Crystal record: AgYSSe (R3m)

This crystal was derived from NaYSSe (R3m) by replacing Na by Ag.

The geometry is from HSE06 (our DFT code, 420 eV cutoff) under symmetry constraints. Values from r2SCAN (our DFT code) and PBEsol+D3(BJ)+SOC (our DFT code) follow a separate relaxation.

Computing times, on virtual CPUs of a shared AMD EPYC server
Method | k-points | One run
HSE06 (our DFT code) | 8×8×8 | 60 s on 4 CPUs
r2SCAN (our DFT code) | 8×8×8 | 46 s on 1 CPU
PBEsol+D3(BJ)+SOC (our DFT code) | 8×8×8 | 56 s on 1 CPU
TASK (VASP) | 8×8×8 | not given
TPSS (VASP) | 8×8×8 | not given
HISS (our DFT code) | 4×4×4 | 51 s on 1 CPU
RPA@r2SCAN (VASP) | n/a | not given
HSE06+BSE (VASP) | 8×8×8 | not given
One run is the wall time to compute the 4-atom cell from scratch, at fixed geometry with those k-points, plus any analysis of its bands, orbitals and charges, which differs between methods. Semilocal runs correct the energies, forces and stresses of HISS (our DFT code) for a coarse k-mesh, and a single run's time leaves them out. The time of a method with +BSE in its name includes its semilocal bands and screening, but not the run whose gap it borrows. The RPA's time for a cell covers about twenty starts of its program, on the primitive cell and several k-meshes, which count as one run.

A machine-learned potential finds that this structure, once disturbed, distorts and gains at least 59 meV per atom. The formation energy's elemental references include the S8 molecule.

Property | HSE06 | r2SCAN | PBEsol+D3(BJ)+SOC
Band gap (eV) | 2.71 | 2.13 | 1.50
Formation energy (eV/atom) | −1.456 | −1.479 | n/a
Volume per atom (Å³) | 22.86 | 22.74 | 20.69
Harmonic-mean electron mass (m_e) | n/a | 0.951 | n/a
Harmonic-mean hole mass (m_e) | n/a | 0.36 | n/a
Highest TO phonon at Γ (cm⁻¹) | 242 | 242 | 249

In HSE06 the gap is indirect. Excitons were added by the Bethe-Salpeter equation (HSE06+BSE, in VASP), on r2SCAN bands moved rigidly to the gap of HSE06. The equation's k-mesh and limited bands can put its refractive index 5% off, or 10% near the absorption edge. HSE06's gap is often 1 to 3 eV too narrow in a wide-gap crystal, and about 1 eV in a thin film, which puts the excitons too low by as much, and an index up to 15% too high. In HSE06+BSE, the mean refractive index at 589 nm is 3.03.

At 0 K, HSE06 finds no imaginary vibration at the zone centre, though the hybrid HISS in our DFT code finds almost no stiffness against one strain. The RPA's numerical error is about 5 meV per atom in a crystal with a clear gap and 15 in one without, or at times three times that, so it doesn't resolve smaller differences. In RPA@r2SCAN (VASP), at the HSE06 geometry, this crystal's formation energy from the elements is −1.501 eV/atom.

The crystal is trigonal (R3m). Its primitive cell in JSON:
{"lattice_angstrom": [[2.0355, 3.5255, 0.0], [-2.0355, 3.5255, 0.0], [0.0, -2.3504, 6.3719]], "species": ["Ag", "S", "Se", "Y"], "fractional": [[0.9985, 0.9985, 0.9956], [0.2471, 0.2471, 0.7413], [0.7537, 0.7537, 0.2611], [0.5062, 0.5062, 0.5187]]}

Y has 3 S at 2.75 and 3 Se at 2.87 Å; Ag has 3 S at 2.85 and 3 Se at 2.90 Å.